Relaxed structures from a DFT study of interstitial Mg in InAs (F-43m)

They can include metastable forms and reference structures, such as a clean host or a free molecule. Learned potentials proposed many of the starting structures, and made any amorphous part.

A periodic cell (As27In27Mg, charge +2), relaxed in r2SCAN+rVV10:
55
Lattice="9.1235 0 -9.1235 0 9.1235 -9.1235 9.1235 9.1235 0" pbc="T T T"
As 13.709 13.659 -16.754
As 10.684 10.637 -16.725
As 16.734 16.698 -16.737
In 9.14 6.092 -15.195
As 10.654 7.584 -13.676
As 7.612 10.634 -13.656
As 13.709 10.613 -13.708
As 10.644 13.67 -13.696
As 16.75 13.66 -13.71
As 13.702 16.718 -13.704
In 6.217 6.084 -12.162
In 9.148 9.106 -12.168
In 12.173 12.04 -12.168
Mg 12.171 15.219 -12.165
As 10.648 4.551 -10.653
As 13.677 7.58 -10.656
As 16.721 10.635 -10.682
As 7.63 7.623 -10.617
As 10.631 10.619 -10.626
As 4.594 10.656 -10.621
As 7.593 13.66 -10.626
As 13.694 13.672 -10.642
As 10.643 16.731 -10.647
In 9.083 0.06 -9.08
In 6.134 2.988 -9.075
In 9.142 6.066 -9.14
In 6.099 9.131 -9.112
In 12.178 9.102 -9.143
In 9.131 12.161 -9.121
In 3.046 6.089 -9
As 7.603 4.585 -7.604
As 4.594 7.62 -7.581
As 10.618 7.622 -7.632
As 13.656 10.634 -7.608
As 7.607 10.652 -7.604
As 10.628 13.664 -7.586
In 12.168 6.085 -6.216
In 6.143 0.051 -6.137
In 9.081 2.99 -6.133
In 3.047 3.052 -6.073
In 6.067 6.066 -6.063
In 3.038 9.098 -6.063
In 9.115 9.127 -6.094
In 6.086 12.161 -6.085
As 4.562 4.546 -4.557
As 7.583 7.616 -4.592
As 10.621 10.655 -4.592
In 3.059 0.126 -3.055
In 0.015 3.047 -3.042
In 6.083 3.049 -3.041
In 3.045 6.062 -3.044
In 9.007 6.084 -3.045
In 6.068 9.096 -3.036
In 3.044 3.05 -0.019
In 6.078 6.087 -0.018

A periodic cell (As27In27Mg), relaxed in r2SCAN+rVV10:
55
Lattice="9.1235 0 -9.1235 0 9.1235 -9.1235 9.1235 9.1235 0" pbc="T T T"
As 10.641 10.65 -16.734
As 13.714 13.662 -16.7
As 16.74 16.741 -16.74
In 12.162 9.143 -15.211
In 9.139 12.163 -15.199
As 10.642 7.598 -13.7
As 7.574 10.655 -13.704
As 13.68 10.691 -13.682
Mg 13.684 13.646 -13.665
As 10.685 13.661 -13.655
As 16.676 13.693 -13.708
As 13.683 16.669 -13.69
In 12.161 6.106 -12.158
In 9.108 9.133 -12.242
In 15.208 9.139 -12.161
In 18.218 12.17 -12.188
In 9.136 15.211 -12.142
In 6.2 6.214 -12.05
In 12.012 12.012 -12
As 10.65 4.547 -10.664
As 4.546 10.652 -10.677
As 7.601 13.677 -10.652
As 13.663 13.692 -10.694
As 13.702 7.593 -10.643
As 7.682 7.668 -10.563
As 16.723 10.661 -10.649
As 10.634 16.743 -10.632
As 10.557 10.523 -10.541
In 15.187 12.171 -9.15
In 9.115 0.026 -9.133
In 9.129 6 -9.121
In 6.005 9.133 -9.139
In 12.247 9.116 -9.091
In 3.047 12.162 -9.118
In 9.131 12.225 -9.108
In 6.111 15.211 -9.12
In 12.141 15.211 -9.134
As 10.578 7.643 -7.668
As 7.692 10.53 -7.68
As 7.588 4.548 -7.596
As 4.549 7.596 -7.605
As 13.7 10.667 -7.581
As 10.661 13.692 -7.587
In 12.054 6.171 -6.205
In 6.234 12.022 -6.227
In 3.053 3.059 -6.072
In 6.094 6.106 -6.085
In 15.202 9.104 -6.098
In 9.114 15.211 -6.105
In 9.153 9.118 -6.003
As 4.565 4.591 -4.561
As 10.667 10.667 -4.55
As 7.607 7.594 -4.543
In 12.15 9.104 -3.05
In 6.077 3.059 -3.05

A periodic cell (As27In27Mg, charge +1, atomic moments summing to 0.6 μB), relaxed in r2SCAN+rVV10:
55
Lattice="9.1235 0 -9.1235 0 9.1235 -9.1235 9.1235 9.1235 0" pbc="T T T"
As 10.639 10.645 -16.734
As 13.701 13.668 -16.692
As 16.736 16.736 -16.737
In 12.158 9.14 -15.214
In 9.135 12.158 -15.207
In 15.206 18.23 -15.22
As 10.646 7.595 -13.7
As 7.578 10.654 -13.7
As 13.682 10.695 -13.683
As 10.692 13.667 -13.67
Mg 13.688 13.655 -13.666
As 16.675 13.69 -13.698
As 13.682 16.668 -13.691
In 12.163 6.099 -12.162
In 9.112 9.129 -12.243
In 15.214 9.136 -12.157
In 18.226 12.164 -12.177
In 9.139 15.21 -12.145
In 6.212 6.225 -12.037
In 12.016 12.018 -12.004
As 10.653 4.548 -10.664
As 4.549 10.653 -10.674
As 7.601 13.677 -10.653
As 13.671 13.689 -10.695
As 13.701 7.591 -10.646
As 7.69 7.678 -10.555
As 10.561 10.531 -10.552
As 16.725 10.654 -10.646
As 10.636 16.738 -10.635
In 9.116 0.017 -9.131
In 9.126 5.995 -9.123
In 6.002 9.13 -9.134
In 12.247 9.118 -9.102
In 3.04 12.156 -9.12
In 9.13 12.22 -9.111
In 15.197 12.165 -9.143
In 6.108 15.21 -9.117
In 12.144 15.212 -9.132
As 10.566 7.659 -7.682
As 7.684 10.537 -7.68
As 7.587 4.549 -7.593
As 4.549 7.594 -7.6
As 13.696 10.663 -7.583
As 10.658 13.689 -7.589
In 12.042 6.193 -6.217
In 6.233 12.027 -6.225
In 3.053 3.06 -6.071
In 6.089 6.1 -6.082
In 9.114 15.212 -6.102
In 9.144 9.122 -6.004
As 4.564 4.585 -4.56
As 10.665 10.663 -4.553
As 7.604 7.592 -4.546
In 6.076 3.057 -3.05
In 12.151 9.106 -3.045

A periodic cell (As27In27Mg, charge +2), relaxed in r2SCAN+rVV10:
55
Lattice="9.1235 0 -9.1235 0 9.1235 -9.1235 9.1235 9.1235 0" pbc="T T T"
As 16.76 16.738 -16.763
As 10.679 10.654 -16.75
As 13.717 13.69 -16.726
Mg 9.151 9.129 -15.248
As 10.675 7.602 -13.713
As 7.632 10.646 -13.708
As 13.74 10.688 -13.676
As 10.707 13.718 -13.68
As 16.73 13.675 -13.694
As 13.696 16.723 -13.696
In 6.111 6.101 -12.189
In 12.212 12.194 -12.167
In 9.159 9.133 -12.058
As 10.648 4.567 -10.676
As 13.717 7.635 -10.675
As 4.596 10.63 -10.673
As 16.723 10.689 -10.695
As 7.661 13.694 -10.672
As 13.72 13.719 -10.658
As 10.693 16.725 -10.687
As 7.617 7.59 -10.647
As 10.702 10.674 -10.649
In 6.106 3.075 -9.146
In 3.074 6.108 -9.14
In 9.163 6.102 -9.135
In 6.123 9.136 -9.137
In 12.181 9.118 -9.139
In 9.143 12.157 -9.141
As 13.688 10.676 -7.663
As 10.687 13.676 -7.659
As 7.619 4.593 -7.64
As 4.614 7.599 -7.634
As 10.67 7.612 -7.623
As 7.638 10.641 -7.626
In 9.162 3.183 -6.093
In 6.13 6.107 -6.096
In 12.186 6.105 -6.114
In 3.206 9.146 -6.09
In 9.156 9.132 -6.108
In 15.104 9.143 -6.117
In 6.127 12.157 -6.119
In 12.173 12.16 -6.112
In 9.148 15.084 -6.113
As 4.587 4.563 -4.624
As 7.641 7.618 -4.587
As 10.668 10.648 -4.596
In 3.062 0.022 -3.081
In 9.155 6.113 -3.073
In 6.129 9.129 -3.078
In 9.158 12.167 -3.088
In 6.07 3.099 -3.029
In 3.119 6.043 -3.027
In 9.158 9.16 -0.171
In 3.12 3.101 -0.075
In 6.071 6.048 -0.072

A periodic cell (As64In64Mg, charge +2), relaxed in r2SCAN+rVV10:
129
Lattice="-12.1647 0 12.1647 0 12.1647 12.1647 -12.1647 12.1647 0" pbc="T T T"
In -0.049 0.055 0.049
In -3.041 3.04 0.009
In -6.033 6.037 0.049
In -9.121 9.13 0.144
In -3.04 0.01 3.04
In -6.071 3.041 3.04
In -0.01 3.04 3.041
In -3.041 6.068 3.041
In -9.114 6.079 3.061
In -12.169 9.133 3.062
In -6.075 9.116 3.064
In -9.129 12.172 3.064
As -4.563 4.562 4.564
As -7.602 7.604 4.569
As -10.642 10.645 4.568
As -13.683 13.683 4.563
In -6.03 0.056 6.029
In -0.049 6.037 6.032
In -3.039 3.041 6.071
In -9.117 3.066 6.073
In -12.162 6.089 6.084
In -6.082 6.082 6.083
In -15.185 9.132 6.076
In -9.123 9.124 6.089
In -3.065 9.116 6.074
In -12.164 12.165 6.082
In -6.086 12.163 6.086
In -9.132 15.186 6.077
As -7.603 4.568 7.603
As -10.644 7.603 7.603
As -4.567 7.604 7.603
As -13.679 10.645 7.604
As -7.602 10.645 7.603
As -16.719 13.691 7.617
As -10.643 13.68 7.604
As -13.687 16.723 7.614
In -9.121 0.151 9.119
In -12.171 3.065 9.128
In -6.074 3.066 9.117
In -15.185 6.077 9.131
In -9.123 6.089 9.123
In -3.06 6.078 9.115
In -18.101 9.128 9.124
In -12.159 9.124 9.123
In -6.088 9.124 9.123
In -0.143 9.129 9.12
In -15.182 12.172 9.118
In -9.123 12.159 9.123
In -3.064 12.171 9.128
In -12.168 15.187 9.115
In -6.077 15.186 9.131
In -9.122 18.109 9.122
As -10.643 4.567 10.643
As -13.679 7.604 10.644
As -7.602 7.603 10.644
As -10.644 10.645 10.644
As -4.567 10.644 10.642
As -13.683 13.689 10.649
As -7.602 13.68 10.643
As -16.723 16.73 10.649
As -16.692 10.671 10.672
As -19.74 13.719 10.669
As -10.665 16.698 10.666
As -13.713 19.747 10.664
In -9.129 3.065 12.17
In -12.165 6.081 12.164
In -6.084 6.088 12.161
In -15.182 9.116 12.171
In -9.123 9.124 12.157
In -3.06 9.132 12.169
In -18.238 12.175 12.174
In -12.16 12.163 12.16
In -6.082 12.165 12.164
In -15.204 15.21 12.163
In -9.114 15.186 12.169
In -12.167 18.246 12.168
As -13.683 4.561 13.683
As -16.719 7.617 13.692
As -10.644 7.603 13.678
As -7.604 10.644 13.678
As -19.739 10.671 13.719
As -13.685 10.653 13.684
As -22.792 13.691 13.69
As -16.722 13.693 13.689
As -10.649 13.689 13.683
As -4.562 13.683 13.683
As -19.761 16.729 13.685
As -13.685 16.73 13.685
As -7.613 16.723 13.689
As -10.663 19.747 13.716
As -16.724 19.766 13.685
As -13.687 22.798 13.688
In -9.132 6.077 15.183
In -12.172 9.117 15.181
In -6.076 9.132 15.183
In -15.206 12.166 15.205
In -9.118 12.172 15.181
In -18.248 15.21 15.207
In -12.164 15.21 15.203
In -15.205 18.25 15.205
As -13.691 7.617 16.719
As -16.726 10.653 16.726
As -10.672 10.671 16.691
As -19.761 13.689 16.728
As -13.689 13.693 16.721
As -7.618 13.691 16.72
As -22.796 16.723 16.722
As -16.725 16.73 16.725
As -10.649 16.731 16.724
As -19.746 19.746 16.694
As -13.685 19.766 16.725
As -16.722 22.798 16.722
In -9.125 9.129 18.1
In -12.174 12.175 18.236
In -15.208 15.21 18.247
In -18.243 18.245 18.241
As -13.718 10.671 19.738
As -10.67 13.719 19.739
As -19.744 16.697 19.745
As -16.695 19.746 19.746
As -16.727 13.689 19.762
As -13.686 16.73 19.761
As -22.807 19.769 19.767
As -19.765 22.811 19.765
Mg -21.287 21.302 21.289
As -13.69 13.691 22.792
As -16.722 16.723 22.797
As -19.766 19.77 22.809
As -22.807 22.812 22.808

A periodic cell (As64In64Mg, charge +2), relaxed in r2SCAN+rVV10:
129
Lattice="-12.1647 0 12.1647 0 12.1647 12.1647 -12.1647 12.1647 0" pbc="T T T"
In -0.001 0.001 -0.001
In -6.083 3.047 3.04
In -9.124 6.088 3.042
In -3.033 6.076 3.065
In -6.088 9.13 3.064
As -4.568 4.564 4.563
As -7.603 7.601 4.564
As -10.641 10.631 4.56
As -13.702 13.691 4.557
In -12.116 12.218 6.033
In -9.127 3.048 6.084
In -3.036 3.066 6.078
In -12.161 6.083 6.079
In -6.08 6.089 6.087
In 0 6.082 6.083
In -9.103 9.131 6.08
In -3.042 9.124 6.09
In -6.083 12.164 6.083
As -7.604 4.566 7.599
As -10.613 7.581 7.585
As -4.562 7.604 7.604
As -13.683 10.647 7.605
As -7.597 10.645 7.606
As -16.752 13.719 7.58
As -10.639 13.69 7.62
As -13.686 16.734 7.606
In -6.089 3.067 9.131
In -9.101 6.078 9.134
In -3.041 6.09 9.124
Mg -15.209 9.126 9.116
In -12.019 9.129 9.13
In -6.076 9.125 9.124
In -0.008 9.125 9.123
In -9.1 12.172 9.119
In -3.042 12.159 9.123
In -15.204 12.314 9.128
In -12.157 15.231 9.119
In -6.09 15.185 9.114
In -9.146 18.242 9.115
As -10.641 4.556 10.632
As -13.686 7.602 10.645
As -7.595 7.605 10.646
As -16.726 10.644 10.645
As -4.562 10.646 10.645
As -19.773 13.69 10.628
As -16.725 16.734 10.645
As -13.685 19.769 10.645
As -10.61 10.673 10.677
As -13.658 13.721 10.674
As -7.603 13.689 10.651
As -10.643 16.731 10.651
In -12.117 6.035 12.213
In -6.082 6.083 12.166
In -9.099 9.117 12.174
In -3.042 9.125 12.157
In -18.296 12.216 12.213
In -12.153 12.179 12.18
In -6.079 12.164 12.16
In -21.289 15.204 12.175
In -15.211 15.232 12.174
In -9.122 15.211 12.165
In -3.035 15.186 12.168
In -6.09 18.245 12.171
In -12.168 18.254 12.162
In -9.146 21.297 12.169
In -15.205 9.126 12.31
As -13.698 4.557 13.69
As -16.747 7.579 13.718
As -10.639 7.617 13.691
As -19.77 10.631 13.689
As -13.657 10.669 13.719
As -7.603 10.655 13.686
As -22.81 13.682 13.685
As -16.711 13.69 13.69
As -10.639 13.698 13.694
As -4.57 13.691 13.683
As -19.766 16.726 13.683
As -13.679 16.732 13.688
As -7.606 16.73 13.688
As -16.726 19.771 13.679
As -10.644 19.767 13.685
As -13.688 22.811 13.678
In -12.158 9.116 15.23
In -6.09 9.119 15.181
In -21.288 12.172 15.206
In -15.212 12.17 15.229
In -9.123 12.169 15.207
In -3.037 12.175 15.179
In -24.32 15.205 15.206
In -18.258 15.204 15.205
In -12.166 15.213 15.211
In -21.289 18.233 15.205
In -15.214 18.244 15.184
In -12.159 21.298 15.182
As -13.685 7.604 16.735
As -16.725 10.644 16.734
As -10.646 10.654 16.726
As -19.767 13.683 16.728
As -13.68 13.688 16.727
As -7.609 13.698 16.723
As -22.811 16.727 16.729
As -16.715 16.723 16.721
As -10.643 16.733 16.727
As -13.664 19.748 16.695
As -19.775 19.783 16.718
As -16.757 22.841 16.692
In -15.208 21.299 18.098
In -9.15 9.117 18.238
In -6.094 12.181 18.238
In -21.289 15.204 18.237
In -15.216 15.184 18.24
In -18.298 18.201 18.195
In -12.171 12.163 18.251
As -13.664 16.696 19.743
As -19.803 22.838 19.737
As -13.686 10.645 19.768
As -16.727 13.679 19.768
As -10.647 13.689 19.761
As -19.772 16.723 19.779
As -22.816 19.769 19.768
As -16.729 19.769 19.763
In -9.15 12.173 21.292
In -12.162 15.185 21.295
In -15.209 18.105 21.285
In -18.395 21.295 21.284
As -13.687 13.679 22.808
As -16.752 16.697 22.832
As -19.799 19.746 22.829
As -22.817 22.81 22.807

A periodic cell (As27In27Mg, charge +2), relaxed in HSE06:
55
Lattice="9.1235 0 -9.1235 0 9.1235 -9.1235 9.1235 9.1235 0" pbc="T T T"
As 13.709 13.659 -16.754
As 10.684 10.637 -16.725
As 16.734 16.698 -16.737
In 9.14 6.092 -15.195
As 10.654 7.584 -13.676
As 7.612 10.634 -13.656
As 13.709 10.613 -13.708
As 10.644 13.67 -13.696
As 16.75 13.66 -13.71
As 13.702 16.718 -13.704
In 6.217 6.084 -12.162
In 9.148 9.106 -12.168
In 12.173 12.04 -12.168
Mg 12.171 15.219 -12.165
As 10.648 4.551 -10.653
As 13.677 7.58 -10.656
As 16.721 10.635 -10.682
As 7.63 7.623 -10.617
As 10.631 10.619 -10.626
As 4.594 10.656 -10.621
As 7.593 13.66 -10.626
As 13.694 13.672 -10.642
As 10.643 16.731 -10.647
In 9.083 0.06 -9.08
In 6.134 2.988 -9.075
In 9.142 6.066 -9.14
In 6.099 9.131 -9.112
In 12.178 9.102 -9.143
In 9.131 12.161 -9.121
In 3.046 6.089 -9
As 7.603 4.585 -7.604
As 4.594 7.62 -7.581
As 10.618 7.622 -7.632
As 13.656 10.634 -7.608
As 7.607 10.652 -7.604
As 10.628 13.664 -7.586
In 12.168 6.085 -6.216
In 6.143 0.051 -6.137
In 9.081 2.99 -6.133
In 3.047 3.052 -6.073
In 6.067 6.066 -6.063
In 3.038 9.098 -6.063
In 9.115 9.127 -6.094
In 6.086 12.161 -6.085
As 4.562 4.546 -4.557
As 7.583 7.616 -4.592
As 10.621 10.655 -4.592
In 3.059 0.126 -3.055
In 0.015 3.047 -3.042
In 6.083 3.049 -3.041
In 3.045 6.062 -3.044
In 9.007 6.084 -3.045
In 6.068 9.096 -3.036
In 3.044 3.05 -0.019
In 6.078 6.087 -0.018

A periodic cell (As27In27Mg, charge +1, net moment 1 μB), relaxed in HSE06:
55
Lattice="9.1235 0 -9.1235 0 9.1235 -9.1235 9.1235 9.1235 0" pbc="T T T"
As 13.703 13.664 -16.753
As 10.653 10.64 -16.74
As 16.735 16.716 -16.728
In 9.128 6.093 -15.208
In 12.148 9.121 -15.206
As 10.65 7.594 -13.686
As 7.601 10.641 -13.686
As 13.707 10.614 -13.705
As 10.638 13.664 -13.7
As 16.752 13.665 -13.702
As 13.701 16.718 -13.697
In 6.193 6.085 -12.168
In 9.131 9.122 -12.185
In 12.173 12.046 -12.164
Mg 12.172 15.206 -12.166
In 15.211 9.119 -12.146
As 10.651 4.558 -10.654
As 16.737 10.645 -10.655
As 7.627 7.621 -10.628
As 13.691 7.594 -10.646
As 4.578 10.649 -10.637
As 10.633 10.614 -10.628
As 7.588 13.664 -10.633
As 13.701 13.671 -10.639
As 10.646 16.721 -10.639
In 9.081 0.013 -9.094
In 6.116 2.994 -9.098
In 9.137 6.07 -9.137
In 15.216 6.094 -9.122
In 6.09 9.131 -9.119
In 12.19 9.119 -9.124
In 9.133 12.168 -9.123
In 3.048 6.087 -9.024
As 7.602 4.578 -7.609
As 4.584 7.62 -7.583
As 10.63 7.616 -7.627
As 7.61 10.649 -7.604
As 13.683 10.645 -7.598
As 10.639 13.668 -7.584
In 12.173 6.083 -6.192
In 6.124 0.013 -6.134
In 3.051 3.04 -6.076
In 9.09 2.998 -6.127
In 6.076 6.069 -6.072
In 9.125 9.127 -6.086
In 6.086 12.166 -6.083
As 4.561 4.556 -4.558
As 7.586 7.615 -4.581
As 10.64 10.646 -4.574
In 6.085 3.04 -3.051
In 3.051 0.066 -3.045
In 0.011 3.039 -3.04
In 3.048 6.083 -3.042
In 9.025 6.085 -3.04
In 3.038 3.042 -0.012

A periodic cell (As27In27Mg), relaxed in HSE06:
55
Lattice="9.1235 0 -9.1235 0 9.1235 -9.1235 9.1235 9.1235 0" pbc="T T T"
As 10.639 10.652 -16.736
As 13.712 13.661 -16.707
As 16.738 16.743 -16.736
In 12.161 9.144 -15.212
In 9.138 12.165 -15.201
As 10.644 7.599 -13.702
As 7.58 10.655 -13.704
As 13.679 10.688 -13.685
Mg 13.686 13.64 -13.663
As 10.678 13.659 -13.657
As 16.684 13.692 -13.709
As 13.681 16.672 -13.692
In 12.162 6.102 -12.161
In 9.107 9.128 -12.241
In 15.208 9.142 -12.161
In 18.22 12.172 -12.19
In 6.187 6.2 -12.062
In 9.138 15.209 -12.144
In 12.017 12.02 -12.003
As 10.647 4.55 -10.661
As 4.545 10.653 -10.672
As 7.597 13.68 -10.656
As 13.662 13.691 -10.684
As 13.702 7.594 -10.645
As 7.674 7.663 -10.572
As 16.725 10.664 -10.648
As 10.637 16.744 -10.634
As 10.556 10.525 -10.54
In 9.114 0.025 -9.134
In 9.128 6.007 -9.121
In 6.006 9.13 -9.139
In 12.248 9.115 -9.089
In 3.046 12.164 -9.119
In 9.133 12.232 -9.107
In 15.186 12.172 -9.15
In 6.109 15.21 -9.118
In 12.143 15.21 -9.134
As 10.584 7.643 -7.662
As 7.695 10.531 -7.682
As 7.591 4.55 -7.599
As 4.548 7.598 -7.603
As 13.703 10.667 -7.583
As 10.666 13.697 -7.582
In 12.065 6.16 -6.194
In 6.23 12.03 -6.224
In 3.054 3.055 -6.072
In 6.091 6.103 -6.084
In 15.198 9.108 -6.092
In 9.114 15.209 -6.103
In 9.156 9.117 -6.001
As 4.564 4.588 -4.561
As 7.604 7.595 -4.542
As 10.666 10.668 -4.547
In 6.075 3.054 -3.051
In 12.155 9.107 -3.055

A periodic cell (As27In27Mg, charge +1, net moment 1 μB), relaxed in HSE06:
55
Lattice="9.1235 0 -9.1235 0 9.1235 -9.1235 9.1235 9.1235 0" pbc="T T T"
As 10.639 10.646 -16.735
As 13.699 13.669 -16.693
As 16.734 16.735 -16.732
In 12.158 9.142 -15.213
In 9.136 12.16 -15.208
In 15.204 18.233 -15.215
As 10.648 7.597 -13.701
As 7.584 10.655 -13.701
As 13.681 10.694 -13.685
As 10.689 13.668 -13.672
Mg 13.688 13.652 -13.666
As 16.681 13.687 -13.7
As 13.681 16.67 -13.691
In 12.163 6.095 -12.165
In 9.112 9.126 -12.24
In 15.214 9.141 -12.157
In 18.228 12.165 -12.177
In 9.14 15.211 -12.147
In 6.202 6.21 -12.046
In 12.02 12.022 -12.007
As 10.651 4.55 -10.66
As 13.701 7.591 -10.65
As 4.548 10.653 -10.667
As 7.597 13.684 -10.656
As 13.67 13.687 -10.688
As 7.682 7.674 -10.563
As 16.728 10.655 -10.644
As 10.641 16.737 -10.637
As 10.556 10.534 -10.549
In 9.117 0.013 -9.13
In 9.124 6.003 -9.124
In 6.006 9.127 -9.134
In 12.245 9.119 -9.103
In 3.039 12.159 -9.119
In 9.13 12.227 -9.112
In 15.197 12.165 -9.142
In 6.104 15.211 -9.115
In 12.148 15.21 -9.131
As 10.567 7.664 -7.68
As 7.69 10.539 -7.685
As 7.59 4.55 -7.595
As 4.548 7.596 -7.598
As 13.698 10.662 -7.585
As 10.661 13.693 -7.586
In 12.047 6.189 -6.211
In 6.23 12.03 -6.224
In 3.053 3.055 -6.072
In 6.086 6.096 -6.083
In 9.116 15.209 -6.098
In 9.143 9.121 -6.005
As 4.565 4.581 -4.561
As 10.663 10.662 -4.551
As 7.6 7.592 -4.545
In 6.076 3.052 -3.05
In 12.156 9.109 -3.047

A periodic cell (As27In27Mg, charge +2), relaxed in DD-RSH-CAM:
55
Lattice="9.1235 0 -9.1235 0 9.1235 -9.1235 9.1235 9.1235 0" pbc="T T T"
As 13.709 13.659 -16.754
As 10.684 10.637 -16.725
As 16.734 16.698 -16.737
In 9.14 6.092 -15.195
As 10.654 7.584 -13.676
As 7.612 10.634 -13.656
As 13.709 10.613 -13.708
As 10.644 13.67 -13.696
As 16.75 13.66 -13.71
As 13.702 16.718 -13.704
In 6.217 6.084 -12.162
In 9.148 9.106 -12.168
In 12.173 12.04 -12.168
Mg 12.171 15.219 -12.165
As 10.648 4.551 -10.653
As 13.677 7.58 -10.656
As 16.721 10.635 -10.682
As 7.63 7.623 -10.617
As 10.631 10.619 -10.626
As 4.594 10.656 -10.621
As 7.593 13.66 -10.626
As 13.694 13.672 -10.642
As 10.643 16.731 -10.647
In 9.083 0.06 -9.08
In 6.134 2.988 -9.075
In 9.142 6.066 -9.14
In 6.099 9.131 -9.112
In 12.178 9.102 -9.143
In 9.131 12.161 -9.121
In 3.046 6.089 -9
As 7.603 4.585 -7.604
As 4.594 7.62 -7.581
As 10.618 7.622 -7.632
As 13.656 10.634 -7.608
As 7.607 10.652 -7.604
As 10.628 13.664 -7.586
In 12.168 6.085 -6.216
In 6.143 0.051 -6.137
In 9.081 2.99 -6.133
In 3.047 3.052 -6.073
In 6.067 6.066 -6.063
In 3.038 9.098 -6.063
In 9.115 9.127 -6.094
In 6.086 12.161 -6.085
As 4.562 4.546 -4.557
As 7.583 7.616 -4.592
As 10.621 10.655 -4.592
In 3.059 0.126 -3.055
In 0.015 3.047 -3.042
In 6.083 3.049 -3.041
In 3.045 6.062 -3.044
In 9.007 6.084 -3.045
In 6.068 9.096 -3.036
In 3.044 3.05 -0.019
In 6.078 6.087 -0.018

A periodic cell (As27In27Mg, charge +1, net moment 1 μB), relaxed in DD-RSH-CAM:
55
Lattice="9.1235 0 -9.1235 0 9.1235 -9.1235 9.1235 9.1235 0" pbc="T T T"
As 13.704 13.664 -16.753
As 10.654 10.64 -16.741
As 16.736 16.717 -16.728
In 9.128 6.093 -15.207
In 12.148 9.122 -15.205
As 10.65 7.595 -13.685
As 7.601 10.64 -13.686
As 13.708 10.613 -13.705
As 10.638 13.664 -13.699
As 16.751 13.665 -13.703
As 13.7 16.716 -13.696
In 6.194 6.085 -12.166
In 9.131 9.122 -12.185
In 12.173 12.045 -12.165
Mg 12.172 15.206 -12.167
In 15.211 9.119 -12.146
As 10.651 4.558 -10.654
As 16.737 10.645 -10.654
As 7.628 7.623 -10.627
As 13.69 7.594 -10.646
As 4.579 10.649 -10.636
As 10.632 10.614 -10.627
As 7.588 13.664 -10.632
As 13.7 13.672 -10.64
As 10.646 16.719 -10.64
In 9.082 0.012 -9.096
In 6.115 2.994 -9.098
In 9.137 6.07 -9.137
In 15.216 6.094 -9.123
In 6.091 9.131 -9.118
In 12.191 9.119 -9.124
In 9.133 12.168 -9.123
In 3.05 6.087 -9.024
As 7.602 4.579 -7.609
As 4.585 7.621 -7.581
As 10.629 7.618 -7.627
As 13.683 10.645 -7.598
As 7.61 10.65 -7.604
As 10.639 13.668 -7.584
In 12.172 6.083 -6.193
In 6.122 0.011 -6.133
In 3.051 3.04 -6.076
In 9.091 2.998 -6.126
In 6.076 6.068 -6.072
In 9.124 9.127 -6.087
In 6.086 12.166 -6.084
As 4.561 4.556 -4.557
As 7.585 7.617 -4.582
As 10.639 10.645 -4.574
In 6.085 3.039 -3.051
In 3.051 0.066 -3.045
In 0.011 3.038 -3.04
In 3.048 6.082 -3.042
In 9.024 6.084 -3.042
In 3.038 3.042 -0.013

A periodic cell (As27In27Mg), relaxed in DD-RSH-CAM:
55
Lattice="9.1235 0 -9.1235 0 9.1235 -9.1235 9.1235 9.1235 0" pbc="T T T"
As 10.641 10.654 -16.733
As 13.712 13.659 -16.703
As 16.737 16.742 -16.734
In 12.165 9.146 -15.208
In 9.138 12.168 -15.198
As 10.644 7.602 -13.702
As 7.58 10.655 -13.706
As 13.678 10.7 -13.686
Mg 13.686 13.637 -13.664
As 10.684 13.657 -13.657
As 16.678 13.69 -13.709
As 13.68 16.663 -13.693
In 12.16 6.103 -12.161
In 9.105 9.129 -12.242
In 15.202 9.145 -12.167
In 18.219 12.176 -12.193
In 6.187 6.197 -12.061
In 9.14 15.206 -12.149
In 12.012 12.014 -11.999
As 10.646 4.552 -10.66
As 4.543 10.653 -10.671
As 16.722 10.666 -10.65
As 7.595 13.682 -10.658
As 13.662 13.69 -10.69
As 13.703 7.596 -10.645
As 7.676 7.667 -10.57
As 10.639 16.743 -10.635
As 10.546 10.519 -10.529
In 15.184 12.177 -9.15
In 9.115 0.027 -9.134
In 9.128 6.008 -9.121
In 6.006 9.13 -9.141
In 12.248 9.114 -9.086
In 3.048 12.167 -9.119
In 9.134 12.236 -9.106
In 6.104 15.208 -9.116
In 12.148 15.206 -9.134
As 10.581 7.648 -7.664
As 7.707 10.525 -7.692
As 7.592 4.552 -7.6
As 4.548 7.6 -7.604
As 13.706 10.667 -7.583
As 10.669 13.699 -7.578
In 12.062 6.155 -6.197
In 6.233 12.024 -6.229
In 3.057 3.053 -6.069
In 6.092 6.104 -6.085
In 15.193 9.106 -6.087
In 9.113 15.204 -6.097
In 9.159 9.116 -6
As 4.565 4.591 -4.561
As 7.604 7.597 -4.541
As 10.666 10.668 -4.544
In 6.072 3.051 -3.054
In 12.16 9.105 -3.06
